Computed properties of La3YAu4Si4 (C2/m)

La3YAu4Si4 was derived from LaAuGe (P63/mmc) by replacing 25% of the La by Y in an ordered pattern, then replacing Ge by Si.

Structure relaxed by r2SCAN in a DFT program. Relaxed separately: the hybrid HSE06, PBEsol and the machine-learned potential PET-OMat-S.

Computing times, on virtual CPUs of a shared AMD EPYC server
Method | k-points | One run
r2SCAN | 8×5×8 | 97 s on 2 CPUs
PBEsol | 8×5×8 | 2.6 min on 1 CPU
r2SCAN+SOC | 8×5×8 | 1.8 min on 6 CPUs
HSE06 | 8×5×8 | 77 s on 16 CPUs
PET-OMat-S | n/a | under 1 s on 1 CPU
One run is the wall time to compute the 12-atom cell from scratch, at fixed geometry with those k-points, plus any analysis of its bands, orbitals and charges, which differs between methods.

HSE06 tends to make a metal's bands too wide and its moments too large, so a GGA is often nearer to measurement. The density of states is a broadened average over interpolated bands, and can be 20% or more from the value at the Fermi level itself.

The crystal is monoclinic, C2/m (No. 12), with a = 18.341 Å, b = 4.338 Å, c = 7.518 Å, β = 114.2°. Its sites are Si 4i (0.1255, 0, 0.457), 4i (0.3788, 0, 0.043); Y 2a (0, 0, 0); La 2d (0, 1/2, 1/2), 4i (0.2497, 0, 0.251); Au 4i (0.6193, 0, 0.284), 4i (0.1208, 0, 0.790).

Property | Method and value
Formation energy (eV/atom) | r2SCAN gives −0.933, HSE06 gives −0.913, PBEsol gives −0.878, PET-OMat-S gives −0.852
Volume per atom (Å³) | r2SCAN gives 22.74, HSE06 gives 22.60, PBEsol gives 21.99, PET-OMat-S gives 22.82
Bulk modulus (GPa) | PET-OMat-S gives 87
Density of states within 0.4 eV of E_F (states/eV per atom) | r2SCAN gives 0.45, HSE06 gives 0.35, PBEsol gives 0.54

It has no band gap in r2SCAN. It has none in HSE06 either.

At 0 K, PET-OMat-S finds no imaginary vibration in a supercell of 24 atoms.